Relaxed structures: SrPdPO5

In SrPdPO5, one Pd atom in 4 was replaced by Ag or Ir. All runs used one cell of 32 atoms, in which the atoms and the lattice relaxed.

SrPdPO5 (C2/c), relaxed in r2SCAN:
{"group": "C2/c", "cell": {"a": 6.451, "b": 10.464, "c": 6.744, "beta": 114.03}, "sites": [["O", "4e", 0, 0.0799, 0.75], ["O", "8f", 0.1188, 0.27, 0.14], ["O", "8f", 0.1704, 0.4411, 0.4275], ["P", "4e", 0, 0.3504, 0.25], ["Pd", "4a", 0, 0, 0], ["Sr", "4e", 0, 0.3327, 0.75]]}

SrPdPO5 (C2/c), relaxed in PBEsol:
{"group": "C2/c", "cell": {"a": 6.418, "b": 10.439, "c": 6.738, "beta": 113.81}, "sites": [["O", "4e", 0, 0.0794, 0.75], ["O", "8f", 0.1199, 0.2714, 0.1388], ["O", "8f", 0.171, 0.444, 0.4279], ["P", "4e", 0, 0.3523, 0.25], ["Pd", "4a", 0, 0, 0], ["Sr", "4e", 0, 0.3313, 0.75]]}

SrPdPO5 (C2/c), relaxed in r2SCAN+rVV10:
{"group": "C2/c", "cell": {"a": 6.435, "b": 10.37, "c": 6.695, "beta": 114.36}, "sites": [["O", "4e", 0, 0.0825, 0.75], ["O", "8f", 0.1193, 0.2662, 0.1399], ["O", "8f", 0.1709, 0.4385, 0.4306], ["P", "4e", 0, 0.3471, 0.25], ["Pd", "4a", 0, 0, 0], ["Sr", "4e", 0, 0.3355, 0.75]]}

SrPdPO5 (C2/c), relaxed in HSE06:
{"group": "C2/c", "cell": {"a": 6.436, "b": 10.576, "c": 6.772, "beta": 113.68}, "sites": [["O", "4e", 0, 0.0749, 0.75], ["O", "8f", 0.1172, 0.2765, 0.1391], ["O", "8f", 0.1715, 0.4463, 0.4226], ["P", "4e", 0, 0.3563, 0.25], ["Pd", "4a", 0, 0, 0], ["Sr", "4e", 0, 0.3275, 0.75]]}

SrPdPO5 (C2/c), relaxed in HISS:
{"group": "C2/c", "cell": {"a": 6.423, "b": 10.438, "c": 6.755, "beta": 113.73}, "sites": [["O", "4e", 0, 0.0737, 0.75], ["O", "8f", 0.1157, 0.2742, 0.1385], ["O", "8f", 0.1722, 0.4452, 0.4209], ["P", "4e", 0, 0.3547, 0.25], ["Pd", "4a", 0, 0, 0], ["Sr", "4e", 0, 0.3273, 0.75]]}

Ag substituting for Pd in SrPdPO5 (C2/c), 1 in 4, relaxed in r2SCAN:
{"group": "P-1", "cell": {"a": 6.485, "b": 8.012, "c": 8.165, "alpha": 80.1, "beta": 87.55, "gamma": 86.04}, "sites": [["Ag", "1g", 0, 0.5, 0.5], ["O", "2i", 0.0386, 0.8473, 0.7289], ["O", "2i", 0.0449, 0.8309, 0.3099], ["O", "2i", 0.1333, 0.4539, 0.2885], ["O", "2i", 0.2031, 0.4546, 0.9087], ["O", "2i", 0.2057, 0.0271, 0.9008], ["O", "2i", 0.2975, 0.4795, 0.5969], ["O", "2i", 0.2977, 0.0457, 0.59], ["O", "2i", 0.3734, 0.0401, 0.2025], ["O", "2i", 0.4519, 0.6615, 0.1942], ["O", "2i", 0.4574, 0.6591, 0.7727], ["P", "2i", 0.1244, 0.0267, 0.7218], ["P", "2i", 0.3763, 0.4783, 0.7776], ["Pd", "1d", 0.5, 0, 0], ["Pd", "2i", 0.2524, 0.2462, 0.2492], ["Sr", "2i", 0.1176, 0.7106, 0.0442], ["Sr", "2i", 0.3843, 0.7905, 0.4537]]}

Ag substituting for Pd in SrPdPO5 (C2/c), 1 in 4, relaxed in PBEsol:
{"group": "P-1", "cell": {"a": 6.452, "b": 8.005, "c": 8.164, "alpha": 79.96, "beta": 87.53, "gamma": 85.91}, "sites": [["Ag", "1g", 0, 0.5, 0.5], ["O", "2i", 0.0379, 0.8441, 0.7329], ["O", "2i", 0.0473, 0.8318, 0.3081], ["O", "2i", 0.1326, 0.4537, 0.2884], ["O", "2i", 0.2021, 0.4571, 0.9078], ["O", "2i", 0.2062, 0.0256, 0.9037], ["O", "2i", 0.2978, 0.4808, 0.594], ["O", "2i", 0.2985, 0.0433, 0.5907], ["O", "2i", 0.3742, 0.0403, 0.2025], ["O", "2i", 0.4494, 0.6606, 0.1956], ["O", "2i", 0.4579, 0.6624, 0.7691], ["P", "2i", 0.1241, 0.0248, 0.7238], ["P", "2i", 0.3768, 0.4802, 0.7757], ["Pd", "1d", 0.5, 0, 0], ["Pd", "2i", 0.2526, 0.2462, 0.2492], ["Sr", "2i", 0.1163, 0.7094, 0.0458], ["Sr", "2i", 0.3858, 0.7917, 0.4519]]}

Ag substituting for Pd in SrPdPO5 (C2/c), 1 in 4, relaxed in r2SCAN+rVV10:
{"group": "P-1", "cell": {"a": 6.465, "b": 7.936, "c": 8.098, "alpha": 80.26, "beta": 87.72, "gamma": 86.12}, "sites": [["Ag", "1g", 0, 0.5, 0.5], ["O", "2i", 0.0398, 0.8476, 0.724], ["O", "2i", 0.0452, 0.8277, 0.3135], ["O", "2i", 0.1342, 0.4567, 0.2869], ["O", "2i", 0.2018, 0.4518, 0.9118], ["O", "2i", 0.2045, 0.0301, 0.8997], ["O", "2i", 0.2987, 0.4753, 0.5982], ["O", "2i", 0.2992, 0.0484, 0.587], ["O", "2i", 0.3725, 0.0374, 0.2044], ["O", "2i", 0.4515, 0.6651, 0.1901], ["O", "2i", 0.4563, 0.6584, 0.7771], ["P", "2i", 0.1247, 0.029, 0.7186], ["P", "2i", 0.3761, 0.4755, 0.7809], ["Pd", "1d", 0.5, 0, 0], ["Pd", "2i", 0.2524, 0.2463, 0.2494], ["Sr", "2i", 0.1172, 0.7135, 0.0419], ["Sr", "2i", 0.3842, 0.7874, 0.4561]]}

Ag substituting for Pd in SrPdPO5 (C2/c), 1 in 4, relaxed in HSE06:
{"group": "P-1", "cell": {"a": 6.474, "b": 8.098, "c": 8.201, "alpha": 80.09, "beta": 87.48, "gamma": 86.07}, "sites": [["Ag", "1g", 0, 0.5, 0.5], ["O", "2i", 0.0353, 0.8455, 0.7362], ["O", "2i", 0.0447, 0.837, 0.3025], ["O", "2i", 0.1323, 0.4499, 0.2941], ["O", "2i", 0.2045, 0.4592, 0.9049], ["O", "2i", 0.209, 0.0197, 0.9042], ["O", "2i", 0.2897, 0.4888, 0.593], ["O", "2i", 0.295, 0.0414, 0.5947], ["O", "2i", 0.3747, 0.0465, 0.1983], ["O", "2i", 0.4561, 0.6571, 0.2037], ["O", "2i", 0.4606, 0.6596, 0.7654], ["P", "2i", 0.1239, 0.0217, 0.7278], ["P", "2i", 0.3747, 0.4829, 0.772], ["Pd", "1d", 0.5, 0, 0], ["Pd", "2i", 0.252, 0.2468, 0.2489], ["Sr", "2i", 0.1206, 0.7042, 0.0494], ["Sr", "2i", 0.383, 0.7974, 0.4499]]}

Ir substituting for Pd in SrPdPO5 (C2/c), 1 in 4, spin-polarized, relaxed in r2SCAN:
{"group": "P-1", "cell": {"a": 6.393, "b": 8.126, "c": 8.376, "alpha": 80.78, "beta": 87.96, "gamma": 86.59}, "sites": [["Ir", "1d", 0.5, 0, 0], ["O", "2i", 0.0482, 0.2851, 0.859], ["O", "2i", 0.0507, 0.7178, 0.8404], ["O", "2i", 0.1139, 0.2914, 0.4585], ["O", "2i", 0.2104, 0.9085, 0.4443], ["O", "2i", 0.213, 0.9092, 0.997], ["O", "2i", 0.293, 0.5905, 0.4739], ["O", "2i", 0.3077, 0.5965, 0.0475], ["O", "2i", 0.3813, 0.168, 0.0813], ["O", "2i", 0.4471, 0.2134, 0.6586], ["O", "2i", 0.4632, 0.765, 0.6455], ["P", "2i", 0.1281, 0.7275, 0.0146], ["P", "2i", 0.3792, 0.7676, 0.4704], ["Pd", "1g", 0, 0.5, 0.5], ["Pd", "2i", 0.2428, 0.2581, 0.26], ["Sr", "2i", 0.132, 0.0434, 0.6946], ["Sr", "2i", 0.3638, 0.4659, 0.7893]]}

Ir substituting for Pd in SrPdPO5 (C2/c), 1 in 4, spin-polarized, relaxed in PBEsol:
{"group": "P-1", "cell": {"a": 6.357, "b": 8.135, "c": 8.383, "alpha": 80.54, "beta": 87.95, "gamma": 86.45}, "sites": [["Ir", "1d", 0.5, 0, 0], ["O", "2i", 0.0487, 0.2827, 0.8601], ["O", "2i", 0.0509, 0.7154, 0.8378], ["O", "2i", 0.1163, 0.2926, 0.4588], ["O", "2i", 0.2067, 0.9071, 0.4462], ["O", "2i", 0.2138, 0.911, 0.9891], ["O", "2i", 0.2922, 0.5873, 0.4797], ["O", "2i", 0.3108, 0.5969, 0.0463], ["O", "2i", 0.3773, 0.1638, 0.0867], ["O", "2i", 0.4481, 0.2161, 0.6587], ["O", "2i", 0.464, 0.7648, 0.6475], ["P", "2i", 0.1288, 0.7284, 0.0123], ["P", "2i", 0.3781, 0.7658, 0.4723], ["Pd", "1g", 0, 0.5, 0.5], ["Pd", "2i", 0.2416, 0.2568, 0.2611], ["Sr", "2i", 0.1354, 0.0457, 0.6926], ["Sr", "2i", 0.3617, 0.4656, 0.791]]}

Ir substituting for Pd in SrPdPO5 (C2/c), 1 in 4, spin-polarized, relaxed in r2SCAN+rVV10:
{"group": "P-1", "cell": {"a": 6.378, "b": 8.035, "c": 8.292, "alpha": 80.99, "beta": 88.12, "gamma": 86.62}, "sites": [["Ir", "1d", 0.5, 0, 0], ["O", "2i", 0.0505, 0.2888, 0.855], ["O", "2i", 0.0515, 0.7164, 0.8419], ["O", "2i", 0.1123, 0.2881, 0.4597], ["O", "2i", 0.2104, 0.912, 0.4405], ["O", "2i", 0.2109, 0.9086, 0.0059], ["O", "2i", 0.2942, 0.5907, 0.4688], ["O", "2i", 0.307, 0.5925, 0.0515], ["O", "2i", 0.3838, 0.175, 0.0756], ["O", "2i", 0.4449, 0.2106, 0.6608], ["O", "2i", 0.4616, 0.7682, 0.6451], ["P", "2i", 0.1272, 0.725, 0.019], ["P", "2i", 0.3796, 0.77, 0.4676], ["Pd", "1g", 0, 0.5, 0.5], ["Pd", "2i", 0.2433, 0.2601, 0.2587], ["Sr", "2i", 0.1314, 0.0391, 0.6979], ["Sr", "2i", 0.364, 0.4678, 0.7874]]}

Ir substituting for Pd in SrPdPO5 (C2/c), 1 in 4, spin-polarized, relaxed in HSE06:
{"group": "P-1", "cell": {"a": 6.386, "b": 8.256, "c": 8.428, "alpha": 80.57, "beta": 87.61, "gamma": 86.96}, "sites": [["Ir", "1d", 0.5, 0, 0], ["O", "2i", 0.0435, 0.2799, 0.8653], ["O", "2i", 0.0479, 0.721, 0.836], ["O", "2i", 0.1154, 0.2982, 0.4585], ["O", "2i", 0.2131, 0.9045, 0.4509], ["O", "2i", 0.218, 0.9106, 0.9819], ["O", "2i", 0.2899, 0.5916, 0.4797], ["O", "2i", 0.31, 0.6044, 0.0383], ["O", "2i", 0.3783, 0.1532, 0.0897], ["O", "2i", 0.4514, 0.2157, 0.6596], ["O", "2i", 0.4696, 0.7593, 0.6448], ["P", "2i", 0.1298, 0.7317, 0.0058], ["P", "2i", 0.3796, 0.7649, 0.4737], ["Pd", "1g", 0, 0.5, 0.5], ["Pd", "2i", 0.2415, 0.2539, 0.2635], ["Sr", "2i", 0.129, 0.0541, 0.6871], ["Sr", "2i", 0.3658, 0.4652, 0.7891]]}

Ir substituting for Pd in SrPdPO5 (C2/c), 1 in 4, spin-polarized, relaxed in HISS:
{"group": "P-1", "cell": {"a": 6.384, "b": 8.202, "c": 8.363, "alpha": 79.91, "beta": 87.48, "gamma": 87.05}, "sites": [["Ir", "1d", 0.5, 0, 0], ["O", "2i", 0.0434, 0.2821, 0.8636], ["O", "2i", 0.0457, 0.7262, 0.8365], ["O", "2i", 0.1138, 0.2988, 0.4589], ["O", "2i", 0.2159, 0.907, 0.4495], ["O", "2i", 0.2191, 0.9101, 0.9853], ["O", "2i", 0.2885, 0.5937, 0.478], ["O", "2i", 0.3074, 0.6032, 0.0385], ["O", "2i", 0.3814, 0.1538, 0.087], ["O", "2i", 0.4524, 0.2127, 0.6626], ["O", "2i", 0.4715, 0.7574, 0.6429], ["P", "2i", 0.1289, 0.7315, 0.0065], ["P", "2i", 0.3801, 0.7663, 0.4722], ["Pd", "1g", 0, 0.5, 0.5], ["Pd", "2i", 0.2422, 0.2536, 0.2638], ["Sr", "2i", 0.1263, 0.0543, 0.6866], ["Sr", "2i", 0.3675, 0.4643, 0.7889]]}
